Relaxed structures: Cu3In2

One point defect at a time was put into Cu3In2: Cu vacancy (11-fold site); In vacancy. The perfect cell has 45 atoms. Its lattice was held, and the atoms relaxed.

Cu3In2 (P-3m1), relaxed in r2SCAN+D3(BJ)-ATM+SOC:
{"group": "P-3m1", "cell": {"a": 4.206, "c": 5.344}, "sites": [["Cu", "1a", 0, 0, 0], ["Cu", "2d", "1/3", "2/3", 0.8632], ["In", "2d", "1/3", "2/3", 0.345]]}

A neutral Cu vacancy (11-fold site) in Cu3In2 (P-3m1), 45-atom cell, relaxed in r2SCAN:
{"group": "R3m", "cell": {"a": 12.682, "c": 16.099}, "sites": [["Cu", "3a", 0, 0, 0.2711], ["Cu", "3a", 0, 0, 0.6017], ["Cu", "9b", 0.1089, 0.2178, 0.5556], ["Cu", "9b", 0.1106, 0.2212, 0.8858], ["Cu", "9b", 0.111, 0.2221, 0.2252], ["Cu", "9b", 0.2175, 0.435, 0.5075], ["Cu", "9b", 0.2206, 0.4413, 0.1772], ["Cu", "9b", 0.2212, 0.1106, 0.1776], ["Cu", "18c", 0.0031, 0.3343, 0.6002], ["In", "3a", 0, 0, 0.1116], ["In", "3a", 0, 0, 0.4414], ["In", "3a", 0, 0, 0.7962], ["In", "9b", 0.203, 0.1015, 0.9984], ["In", "9b", 0.2167, 0.1084, 0.6718], ["In", "9b", 0.2215, 0.443, 0.0043], ["In", "18c", 0.0049, 0.3361, 0.772]]}

A neutral Cu vacancy (11-fold site) in Cu3In2 (P-3m1), 45-atom cell, relaxed in PBEsol:
{"group": "R3m", "cell": {"a": 12.599, "c": 16.032}, "sites": [["Cu", "3a", 0, 0, 0.2723], ["Cu", "3a", 0, 0, 0.6024], ["Cu", "9b", 0.1086, 0.2173, 0.5556], ["Cu", "9b", 0.1101, 0.2202, 0.8856], ["Cu", "9b", 0.1109, 0.2218, 0.226], ["Cu", "9b", 0.217, 0.434, 0.5071], ["Cu", "9b", 0.2202, 0.4405, 0.1772], ["Cu", "9b", 0.2215, 0.1107, 0.1784], ["Cu", "18c", 0.0035, 0.3346, 0.5997], ["In", "3a", 0, 0, 0.113], ["In", "3a", 0, 0, 0.442], ["In", "3a", 0, 0, 0.7958], ["In", "9b", 0.2, 0.1, 0.9977], ["In", "9b", 0.2173, 0.1087, 0.6718], ["In", "9b", 0.2213, 0.4427, 0.005], ["In", "18c", 0.0063, 0.3367, 0.7714]]}

A neutral Cu vacancy (11-fold site) in Cu3In2 (P-3m1), 45-atom cell, relaxed in r2SCAN+D3(BJ)-ATM+SOC:
{"group": "R3m", "cell": {"a": 12.619, "c": 16.032}, "sites": [["Cu", "3a", 0, 0, 0.2716], ["Cu", "3a", 0, 0, 0.6025], ["Cu", "9b", 0.1088, 0.2177, 0.5556], ["Cu", "9b", 0.1101, 0.2203, 0.8858], ["Cu", "9b", 0.111, 0.2221, 0.2257], ["Cu", "9b", 0.2175, 0.435, 0.5073], ["Cu", "9b", 0.2205, 0.441, 0.1769], ["Cu", "9b", 0.2213, 0.1107, 0.1778], ["Cu", "18c", 0.0034, 0.3346, 0.6002], ["In", "3a", 0, 0, 0.112], ["In", "3a", 0, 0, 0.4418], ["In", "3a", 0, 0, 0.7945], ["In", "9b", 0.202, 0.101, 0.9983], ["In", "9b", 0.2175, 0.1088, 0.6717], ["In", "9b", 0.2215, 0.443, 0.0047], ["In", "18c", 0.0053, 0.3362, 0.7718]]}

A neutral In vacancy in Cu3In2 (P-3m1), 45-atom cell, relaxed in r2SCAN:
{"group": "R3m", "cell": {"a": 12.682, "c": 16.099}, "sites": [["Cu", "3a", 0, 0, 0.245], ["Cu", "3a", 0, 0, 0.6008], ["Cu", "3a", 0, 0, 0.9217], ["Cu", "9b", 0.1066, 0.5533, 0.8885], ["Cu", "9b", 0.1083, 0.5541, 0.5572], ["Cu", "9b", 0.1108, 0.2217, 0.555], ["Cu", "9b", 0.2128, 0.1064, 0.176], ["Cu", "9b", 0.2207, 0.1103, 0.5081], ["Cu", "9b", 0.2221, 0.4442, 0.5145], ["Cu", "18c", 0.0067, 0.3359, 0.6033], ["In", "3a", 0, 0, 0.4408], ["In", "3a", 0, 0, 0.7675], ["In", "9b", 0.193, 0.0965, 0.012], ["In", "9b", 0.2174, 0.1087, 0.3345], ["In", "9b", 0.2204, 0.4408, 0.336], ["In", "18c", 0.0047, 0.3348, 0.7752]]}

A neutral In vacancy in Cu3In2 (P-3m1), 45-atom cell, relaxed in PBEsol:
{"group": "R3m", "cell": {"a": 12.599, "c": 16.032}, "sites": [["Cu", "3a", 0, 0, 0.246], ["Cu", "3a", 0, 0, 0.6], ["Cu", "3a", 0, 0, 0.9204], ["Cu", "9b", 0.106, 0.553, 0.8899], ["Cu", "9b", 0.1074, 0.5537, 0.556], ["Cu", "9b", 0.1108, 0.2215, 0.5543], ["Cu", "9b", 0.2112, 0.1056, 0.1761], ["Cu", "9b", 0.2206, 0.1103, 0.5079], ["Cu", "9b", 0.2222, 0.1111, 0.8482], ["Cu", "18c", 0.0078, 0.3363, 0.6036], ["In", "3a", 0, 0, 0.4396], ["In", "3a", 0, 0, 0.7665], ["In", "9b", 0.1912, 0.0956, 0.0126], ["In", "9b", 0.2185, 0.1093, 0.3348], ["In", "9b", 0.2202, 0.4404, 0.336], ["In", "18c", 0.0051, 0.3347, 0.7753]]}

A neutral In vacancy in Cu3In2 (P-3m1), 45-atom cell, relaxed in r2SCAN+D3(BJ)-ATM+SOC:
{"group": "R3m", "cell": {"a": 12.619, "c": 16.032}, "sites": [["Cu", "3a", 0, 0, 0.2464], ["Cu", "3a", 0, 0, 0.6005], ["Cu", "3a", 0, 0, 0.9216], ["Cu", "9b", 0.1064, 0.5532, 0.8887], ["Cu", "9b", 0.108, 0.554, 0.5569], ["Cu", "9b", 0.1108, 0.2216, 0.5549], ["Cu", "9b", 0.2121, 0.106, 0.1759], ["Cu", "9b", 0.2205, 0.1103, 0.5079], ["Cu", "9b", 0.2221, 0.4442, 0.5142], ["Cu", "18c", 0.007, 0.336, 0.6036], ["In", "3a", 0, 0, 0.4402], ["In", "3a", 0, 0, 0.7672], ["In", "9b", 0.1926, 0.0963, 0.0121], ["In", "9b", 0.218, 0.109, 0.3347], ["In", "9b", 0.2204, 0.4408, 0.3362], ["In", "18c", 0.0049, 0.335, 0.7752]]}
